Relaxed structures: MgSn4GeO6

In MgSn4GeO6, one O atom in 12 (next to 2 Mg) was replaced by N or F. All runs used one cell of 24 atoms, in which the atoms and the lattice relaxed.

N substituting for O (next to 2 Mg) in MgSn4GeO6 (Pmm2), 1 in 12, relaxed in r2SCAN+rVV10:
24
Lattice="-3.7975 0 -4.6669 3.8023 0 -4.6708 0 -11.1681 0" pbc="T T T"
Mg -0.113 -5.586 -8.848
Sn 0 -9.297 -8.08
Sn 0 -1.874 -8.08
Sn 1.897 -7.612 -5.853
Sn 1.897 -3.559 -5.853
Sn -1.91 -7.408 -5.685
Sn -1.91 -3.763 -5.685
Ge 2.267 -0.002 -5.651
Ge -1.891 -0.002 -5.576
O 1.884 -5.586 -5.077
O -3.622 -0.002 -4.676
O 1.908 -9.652 -4.596
O -1.936 -9.231 -4.562
O 0.15 -7.579 -4.638
O 3.614 -7.555 -4.599
N -1.91 -5.586 -4.576
O 0.15 -3.592 -4.638
O 3.614 -3.616 -4.599
O -1.936 -1.94 -4.562
O 1.908 -1.519 -4.596
O -0.333 -0.002 -4.565
Mg 0.093 -5.586 -4.187
Sn -0.01 -9.363 -3.475
Sn -0.01 -1.808 -3.475

N substituting for O (next to 2 Mg) in MgSn4GeO6 (Pmm2), 1 in 12, relaxed in rVV10:
24
Lattice="-3.9323 0 -4.8512 3.9357 0 -4.8539 0 -11.3591 0" pbc="T T T"
Mg -0.085 -5.681 -9.319
Sn 0.004 -9.442 -8.405
Sn 0.004 -1.92 -8.405
Sn 1.965 -7.759 -6.042
Sn 1.965 -3.603 -6.042
Sn -1.976 -7.589 -5.931
Sn -1.976 -3.773 -5.931
Ge 2.316 -0.002 -5.8
Ge -1.948 -0.002 -5.733
O 1.951 -5.681 -5.237
N -1.979 -5.681 -4.872
O 0.134 -7.695 -4.846
O 3.758 -7.674 -4.794
O 0.134 -3.667 -4.846
O 3.758 -3.688 -4.794
O -3.779 -0.002 -4.826
O 1.972 -9.793 -4.721
O -2.004 -9.402 -4.698
O -2.004 -1.96 -4.698
O 1.972 -1.569 -4.721
O -0.316 -0.002 -4.728
Mg 0.062 -5.681 -4.481
Sn -0.006 -9.503 -3.613
Sn -0.006 -1.859 -3.613

F substituting for O (next to 2 Mg) in MgSn4GeO6 (Pmm2), 1 in 12, relaxed in r2SCAN+rVV10:
24
Lattice="-3.6224 -0.0415 -4.9458 3.748 -0.0481 -5.037 0.0099 -11.16 -0.0988" pbc="T T T"
Mg 0.2 -5.653 -9.317
Sn 0.129 -9.383 -8.886
Sn 0.173 -1.967 -8.839
Sn -1.807 -7.688 -6.411
Sn -1.81 -3.574 -6.43
Ge -1.363 -11.176 -6.273
Sn 1.877 -3.879 -6.18
Sn 1.88 -7.397 -6.138
Ge 1.943 -0.309 -6.026
O -1.79 -9.613 -5.252
O 0.261 -11.2 -5.161
O -1.802 -1.628 -5.175
O -3.408 -7.421 -5.089
O -0.222 -7.412 -5.056
O -3.453 -3.766 -5.081
O -0.17 -3.792 -5.071
O 1.855 -2.063 -5.067
O 1.864 -9.015 -4.864
O 1.897 -5.609 -4.819
O 3.32 -0.046 -4.807
Mg 0.003 -5.61 -4.248
Sn 0.013 -9.264 -3.882
Sn -0.016 -1.978 -3.86
F -1.782 -5.563 -3.62

F substituting for O (next to 2 Mg) in MgSn4GeO6 (Pmm2), 1 in 12, relaxed in rVV10:
24
Lattice="-3.7011 -0.029 -5.1335 3.8028 -0.0331 -5.2086 0.0061 -11.4308 -0.0693" pbc="T T T"
Mg 0.188 -5.75 -9.647
Sn 0.126 -9.574 -9.192
Sn 0.167 -2.01 -9.177
Sn -1.854 -3.651 -6.671
Sn -1.85 -7.855 -6.62
Ge -1.401 -11.431 -6.476
Sn 1.9 -3.991 -6.364
Sn 1.913 -7.536 -6.294
Ge 1.988 -0.29 -6.198
O -1.861 -9.819 -5.448
O -1.859 -1.665 -5.409
O 0.245 -11.45 -5.314
O -3.468 -7.519 -5.28
O -3.508 -3.905 -5.295
O -0.218 -3.908 -5.259
O 1.884 -2.117 -5.252
O -0.258 -7.547 -5.219
O 1.902 -9.196 -5.003
O 1.906 -5.72 -4.887
O 3.35 -0.039 -4.901
Mg -0.056 -5.727 -4.429
Sn -0.004 -9.467 -4.023
Sn -0.042 -2.028 -4.03
F -1.84 -5.69 -3.657
